Relaxed structures: GaBNP

Biaxial strain was applied to GaBNP in the (10-10) plane. Positive strain is tensile. Indices refer to the conventional cell of the ordered crystal (P3m1). The atoms and the rest of the lattice relaxed, so that the only stress is the imposed one.

GaBNP (P3m1), relaxed in rev-vdW-DF2 (VASP):
{"group": "P3m1", "cell": {"a": 3.195, "c": 5.378}, "sites": [["B", "1a", 0, 0, 0.4586], ["Ga", "1b", "1/3", "2/3", 0.0323], ["N", "1a", 0, 0, 0.1643], ["P", "1b", "1/3", "2/3", 0.5948]]}

GaBNP (P3m1), relaxed in vdW-DF-cx (SIESTA):
{"group": "P3m1", "cell": {"a": 3.207, "c": 5.393}, "sites": [["B", "1a", 0, 0, 0.4586], ["Ga", "1b", "1/3", "2/3", 0.0327], ["N", "1a", 0, 0, 0.1638], ["P", "1b", "1/3", "2/3", 0.5949]]}

GaBNP (P3m1), -1.5% biaxial strain in the (10-10) plane, relaxed in r2SCAN (VASP):
{"group": "Cm", "cell": {"a": 5.555, "b": 3.141, "c": 5.28, "beta": 90.18}, "sites": [["B", "2a", 0.1667, 0.5, 0.5405], ["Ga", "2a", 0.4998, 0.5, 0.9672], ["N", "2a", 0.1684, 0.5, 0.8381], ["P", "2a", 0.4984, 0.5, 0.4042]]}

GaBNP (P3m1), -1.5% biaxial strain in the (10-10) plane, relaxed in PBEsol (Quantum ESPRESSO):
{"group": "Cm", "cell": {"a": 5.539, "b": 3.131, "c": 5.271, "beta": 90.17}, "sites": [["B", "2a", 0.1669, 0.5, 0.5408], ["Ga", "2a", 0.4997, 0.5, 0.9674], ["N", "2a", 0.1685, 0.5, 0.8375], ["P", "2a", 0.4983, 0.5, 0.4043]]}

GaBNP (P3m1), -1.5% biaxial strain in the (10-10) plane, relaxed in rev-vdW-DF2 (VASP):
{"group": "Cm", "cell": {"a": 5.565, "b": 3.147, "c": 5.297, "beta": 90.17}, "sites": [["B", "2a", 0.1669, 0.5, 0.5405], ["Ga", "2a", 0.4996, 0.5, 0.9679], ["N", "2a", 0.1684, 0.5, 0.837], ["P", "2a", 0.4984, 0.5, 0.4046]]}

GaBNP (P3m1), -1.5% biaxial strain in the (10-10) plane, relaxed in vdW-DF-cx (SIESTA):
{"group": "Cm", "cell": {"a": 5.586, "b": 3.159, "c": 5.312, "beta": 90.17}, "sites": [["B", "2a", 0.1668, 0.5, 0.5405], ["Ga", "2a", 0.4998, 0.5, 0.9674], ["N", "2a", 0.1685, 0.5, 0.8376], ["P", "2a", 0.4982, 0.5, 0.4045]]}

GaBNP (P3m1), -3% biaxial strain in the (10-10) plane, relaxed in r2SCAN (VASP):
{"group": "Cm", "cell": {"a": 5.59, "b": 3.093, "c": 5.199, "beta": 90.35}, "sites": [["B", "2a", 0.167, 0.5, 0.5397], ["Ga", "2a", 0.4992, 0.5, 0.967], ["N", "2a", 0.1703, 0.5, 0.8395], ["P", "2a", 0.4968, 0.5, 0.4038]]}

GaBNP (P3m1), -3% biaxial strain in the (10-10) plane, relaxed in PBEsol (Quantum ESPRESSO):
{"group": "Cm", "cell": {"a": 5.576, "b": 3.083, "c": 5.19, "beta": 90.36}, "sites": [["B", "2a", 0.167, 0.5, 0.5399], ["Ga", "2a", 0.4994, 0.5, 0.9673], ["N", "2a", 0.1706, 0.5, 0.8389], ["P", "2a", 0.4963, 0.5, 0.4039]]}

GaBNP (P3m1), -3% biaxial strain in the (10-10) plane, relaxed in rev-vdW-DF2 (VASP):
{"group": "Cm", "cell": {"a": 5.6, "b": 3.099, "c": 5.216, "beta": 90.35}, "sites": [["B", "2a", 0.167, 0.5, 0.5395], ["Ga", "2a", 0.4994, 0.5, 0.9679], ["N", "2a", 0.1704, 0.5, 0.8384], ["P", "2a", 0.4966, 0.5, 0.4042]]}

GaBNP (P3m1), -3% biaxial strain in the (10-10) plane, relaxed in vdW-DF-cx (SIESTA):
{"group": "Cm", "cell": {"a": 5.622, "b": 3.111, "c": 5.231, "beta": 90.34}, "sites": [["B", "2a", 0.1669, 0.5, 0.5396], ["Ga", "2a", 0.4995, 0.5, 0.9672], ["N", "2a", 0.1706, 0.5, 0.8391], ["P", "2a", 0.4962, 0.5, 0.4041]]}

GaBNP (P3m1), -4.5% biaxial strain in the (10-10) plane, relaxed in r2SCAN (VASP):
{"group": "Cm", "cell": {"a": 5.628, "b": 3.046, "c": 5.119, "beta": 90.54}, "sites": [["B", "2a", 0.167, 0.5, 0.5387], ["Ga", "2a", 0.499, 0.5, 0.9668], ["N", "2a", 0.1725, 0.5, 0.841], ["P", "2a", 0.4948, 0.5, 0.4035]]}

GaBNP (P3m1), -4.5% biaxial strain in the (10-10) plane, relaxed in PBEsol (Quantum ESPRESSO):
{"group": "Cm", "cell": {"a": 5.617, "b": 3.036, "c": 5.11, "beta": 90.58}, "sites": [["B", "2a", 0.1669, 0.5, 0.5389], ["Ga", "2a", 0.4994, 0.5, 0.9669], ["N", "2a", 0.1731, 0.5, 0.8405], ["P", "2a", 0.4939, 0.5, 0.4037]]}

GaBNP (P3m1), -4.5% biaxial strain in the (10-10) plane, relaxed in rev-vdW-DF2 (VASP):
{"group": "Cm", "cell": {"a": 5.639, "b": 3.051, "c": 5.136, "beta": 90.55}, "sites": [["B", "2a", 0.1669, 0.5, 0.5386], ["Ga", "2a", 0.4993, 0.5, 0.9675], ["N", "2a", 0.1728, 0.5, 0.84], ["P", "2a", 0.4944, 0.5, 0.4039]]}

GaBNP (P3m1), -4.5% biaxial strain in the (10-10) plane, relaxed in vdW-DF-cx (SIESTA):
{"group": "Cm", "cell": {"a": 5.662, "b": 3.063, "c": 5.15, "beta": 90.56}, "sites": [["B", "2a", 0.1667, 0.5, 0.5387], ["Ga", "2a", 0.4998, 0.5, 0.9668], ["N", "2a", 0.1733, 0.5, 0.8407], ["P", "2a", 0.4936, 0.5, 0.4038]]}

GaBNP (P3m1), -4.5% biaxial strain in the (10-10) plane, other dimensions held, relaxed in r2SCAN (VASP):
{"group": "Cm", "cell": {"a": 5.524, "b": 3.046, "c": 5.119, "beta": 90.0}, "sites": [["B", "2a", 0.1675, 0.5, 0.5387], ["Ga", "2a", 0.4982, 0.5, 0.9679], ["N", "2a", 0.1707, 0.5, 0.8402], ["P", "2a", 0.4969, 0.5, 0.4032]]}

GaBNP (P3m1), -4.5% biaxial strain in the (10-10) plane, other dimensions held, relaxed in PBEsol (Quantum ESPRESSO):
{"group": "Cm", "cell": {"a": 5.506, "b": 3.036, "c": 5.11, "beta": 90.0}, "sites": [["B", "2a", 0.1676, 0.5, 0.5389], ["Ga", "2a", 0.4981, 0.5, 0.9681], ["N", "2a", 0.1708, 0.5, 0.8397], ["P", "2a", 0.4967, 0.5, 0.4033]]}

GaBNP (P3m1), -4.5% biaxial strain in the (10-10) plane, other dimensions held, relaxed in rev-vdW-DF2 (VASP):
{"group": "Cm", "cell": {"a": 5.534, "b": 3.051, "c": 5.136, "beta": 90.0}, "sites": [["B", "2a", 0.1676, 0.5, 0.5386], ["Ga", "2a", 0.4982, 0.5, 0.9686], ["N", "2a", 0.1707, 0.5, 0.8393], ["P", "2a", 0.4969, 0.5, 0.4036]]}

GaBNP (P3m1), -4.5% biaxial strain in the (10-10) plane, other dimensions held, relaxed in vdW-DF-cx (SIESTA):
{"group": "Cm", "cell": {"a": 5.555, "b": 3.063, "c": 5.15, "beta": 90.0}, "sites": [["B", "2a", 0.1674, 0.5, 0.5388], ["Ga", "2a", 0.4985, 0.5, 0.9678], ["N", "2a", 0.171, 0.5, 0.8399], ["P", "2a", 0.4964, 0.5, 0.4034]]}
